Relaxed structures: Nb3ZnIn2

Hydrostatic pressure was applied to Nb3ZnIn2. The atoms and the lattice relaxed at each pressure.

Nb3ZnIn2 (P4/mmm), relaxed in r2SCAN (VASP):
{"group": "P4/mmm", "cell": {"a": 2.927, "c": 12.759}, "sites": [["In", "2h", 0.5, 0.5, 0.1765], ["Nb", "1a", 0, 0, 0], ["Nb", "2g", 0, 0, 0.3538], ["Zn", "1d", 0.5, 0.5, 0.5]]}

Nb3ZnIn2 (P4/mmm), at 3 GPa, relaxed in r2SCAN (VASP):
{"group": "P4/mmm", "cell": {"a": 2.909, "c": 12.664}, "sites": [["In", "2h", 0.5, 0.5, 0.1764], ["Nb", "1a", 0, 0, 0], ["Nb", "2g", 0, 0, 0.3536], ["Zn", "1d", 0.5, 0.5, 0.5]]}

Nb3ZnIn2 (P4/mmm), at 3 GPa, relaxed in PBEsol (VASP):
{"group": "P4/mmm", "cell": {"a": 2.884, "c": 12.565}, "sites": [["In", "2h", 0.5, 0.5, 0.1762], ["Nb", "1a", 0, 0, 0], ["Nb", "2g", 0, 0, 0.3528], ["Zn", "1d", 0.5, 0.5, 0.5]]}

Nb3ZnIn2 (P4/mmm), at 6 GPa, relaxed in r2SCAN (VASP):
{"group": "P4/mmm", "cell": {"a": 2.892, "c": 12.578}, "sites": [["In", "2h", 0.5, 0.5, 0.1764], ["Nb", "1a", 0, 0, 0], ["Nb", "2g", 0, 0, 0.3534], ["Zn", "1d", 0.5, 0.5, 0.5]]}

Nb3ZnIn2 (P4/mmm), at 6 GPa, relaxed in PBEsol (VASP):
{"group": "P4/mmm", "cell": {"a": 2.868, "c": 12.481}, "sites": [["In", "2h", 0.5, 0.5, 0.1762], ["Nb", "1a", 0, 0, 0], ["Nb", "2g", 0, 0, 0.3527], ["Zn", "1d", 0.5, 0.5, 0.5]]}

Nb3ZnIn2 (P4/mmm), at 9 GPa, relaxed in r2SCAN (VASP):
{"group": "P4/mmm", "cell": {"a": 2.877, "c": 12.5}, "sites": [["In", "2h", 0.5, 0.5, 0.1763], ["Nb", "1a", 0, 0, 0], ["Nb", "2g", 0, 0, 0.3532], ["Zn", "1d", 0.5, 0.5, 0.5]]}

Nb3ZnIn2 (P4/mmm), at 9 GPa, relaxed in PBEsol (VASP):
{"group": "P4/mmm", "cell": {"a": 2.853, "c": 12.404}, "sites": [["In", "2h", 0.5, 0.5, 0.1762], ["Nb", "1a", 0, 0, 0], ["Nb", "2g", 0, 0, 0.3525], ["Zn", "1d", 0.5, 0.5, 0.5]]}

Nb3ZnIn2 (P4/mmm), at 12 GPa, relaxed in r2SCAN (VASP):
{"group": "P4/mmm", "cell": {"a": 2.862, "c": 12.426}, "sites": [["In", "2h", 0.5, 0.5, 0.1763], ["Nb", "1a", 0, 0, 0], ["Nb", "2g", 0, 0, 0.3531], ["Zn", "1d", 0.5, 0.5, 0.5]]}

Nb3ZnIn2 (P4/mmm), at 12 GPa, relaxed in PBEsol (VASP):
{"group": "P4/mmm", "cell": {"a": 2.84, "c": 12.331}, "sites": [["In", "2h", 0.5, 0.5, 0.1761], ["Nb", "1a", 0, 0, 0], ["Nb", "2g", 0, 0, 0.3524], ["Zn", "1d", 0.5, 0.5, 0.5]]}
